Crystal record: In2MnMoO6 (R3)

In2MnMoO6 was modelled from Sc2MnTiO6 (R3) by replacing Ti by Mo, then replacing Sc by In.

Method
Structure relaxed by r2SCAN in the program VASP. Relaxed separately: PBEsol (VASP) and the machine-learned potential PET-OMat-S.

Computing times, on virtual CPUs of a shared AMD EPYC server
Method | k-points | One run
r2SCAN (VASP) | 7×7×7 | 3 min on 16 CPUs
PBEsol (VASP) | 7×7×7 | 2.3 min on 8 CPUs
rSCAN (VASP) | 7×7×7 | 5.6 min on 8 CPUs
OFR2 (VASP) | 7×7×7 | 3.1 min on 8 CPUs
PET-OMat-S | n/a | under 1 s on 1 CPU
One run is the wall time to compute the 10-atom cell from scratch, at fixed geometry with those k-points, plus any analysis of its bands, orbitals and charges, which differs between methods.

r2SCAN often misses the gap of magnetic compounds like this one. The formation energy's elemental references include antiferromagnetic fcc Mn. Optical values are for the mean permittivity over polarisations, from direct transitions, broadened by 0.1 eV or more, and lack excitons, local fields and phonons. They have a k-mesh of their own (10×10×10), which can leave them a few per cent off. In tests on transparent crystals, the index at 589 nm was typically 11% too high in PBEsol and 6% too high in r2SCAN. Where d or f shells are partly filled, semilocal DFT can put their empty levels several eV too low, or make an insulator a metal, and the spectrum is then far off. The spins were started parallel, and another order may lie lower.

Structure
data_In2MnMoO6
_symmetry_space_group_name_H-M 'R3'
_symmetry_Int_Tables_number 146
_cell_length_a 5.42
_cell_length_b 5.42
_cell_length_c 14.265
_cell_angle_alpha 90
_cell_angle_beta 90
_cell_angle_gamma 120
loop_
_atom_site_label
_atom_site_fract_x
_atom_site_fract_y
_atom_site_fract_z
O1 0.0245 0.3165 0.1116
O2 0.0348 0.6532 0.2753
In1 0 0 0.2208
In2 0 0 0.7236
Mo1 0 0 0.5116
Mn1 0 0 0.0044

Properties
Property | r2SCAN | PBEsol | PET-OMat-S
Formation energy (eV/atom) | −1.874 | −1.580 | n/a
Spin moment per atom (μB) | 0.70 | 0.69 | n/a
Volume per atom (Å³) | 12.10 | 11.95 | 12.73
Reflectance at 589 nm (%) | 11.3 | 13.5 | n/a
Refractive index at 589 nm | 2.00 | 2.09 | n/a

It has no band gap in r2SCAN, and the states at the Fermi level are mainly Mo d and O p. The hybrid HSE06 in the program VASP has no result, as it failed a test of convergence. PBEsol+DMFT in the program w2dynamics has no result, as its self-consistent loop didn't settle.

Stability
At 0 K, PET-OMat-S finds no imaginary vibration in a supercell of 80 atoms.